Crystal record: In5P3Sb2 (I-4m2)

The starting structure is that of InP (F-43m), with 2/5 of the P replaced by Sb in one ordered arrangement.

How was it computed?
We optimised the atoms and lattice with plane-wave PBEsol, keeping the symmetry. We then ran the hybrid r2SCANh on the result. For comparison we relaxed it with the machine-learned potential PET-OMAD-S.

Computing times, on virtual CPUs of a shared Intel Xeon (Granite Rapids) server
Method | k-points | One run
PBEsol | 6×6×6 | 77 s on 2 CPUs
r2SCAN | 6×6×6 | 1.9 min on 1 CPU
r2SCANh | 3×3×3 | 5.5 min on 2 CPUs
PET-OMAD-S | n/a | under 1 s on 1 CPU
One run is the wall time to compute the 10-atom cell from scratch, at fixed geometry with those k-points, plus any analysis of its bands, orbitals and charges, which differs between methods.

The formation energy's elemental references include orthorhombic P. The hardness isn't simulated, but is estimated as 0.151 times the shear modulus, by Teter's empirical rule. In tests on known covalent crystals, that was typically within 20% of the measured hardness, and at times 50% off. It leaves out the hardening of real samples by alloying, dopants and other defects.

Where are the atoms?
The crystal is tetragonal (I-4m2). Its primitive cell in POSCAR format:
In5P3Sb2
1.0
0 -4.3392 0
-4.3392 0 0
2.1696 -2.1696 -15.3145
P In Sb
3 5 2
Direct
0.75 0.75 0.5
0.5457 0.9543 0.9087
0.9543 0.5457 0.0913
0 0 0
0.4085 0.5915 0.183
0.796 0.204 0.408
0.204 0.796 0.592
0.5915 0.4085 0.817
0.3523 0.1477 0.2955
0.1477 0.3523 0.7045

What does the calculation predict?
Property | PBEsol | r2SCANh | PET-OMAD-S
Band gap (eV) | 0.00 | 0.70 | n/a
Formation energy (eV/atom) | −0.109 | n/a | −0.114
Volume per atom (Å³) | 28.84 | n/a | 28.81
Bulk modulus (GPa) | 55 | n/a | 54
Vickers hardness estimate (GPa) | 3.9 | n/a | 3.4
Shear modulus (GPa) | 26 | n/a | 23

It has no band gap in PBEsol.

What is known of its stability?
At 0 K, PBEsol finds no imaginary vibration at the zone centre.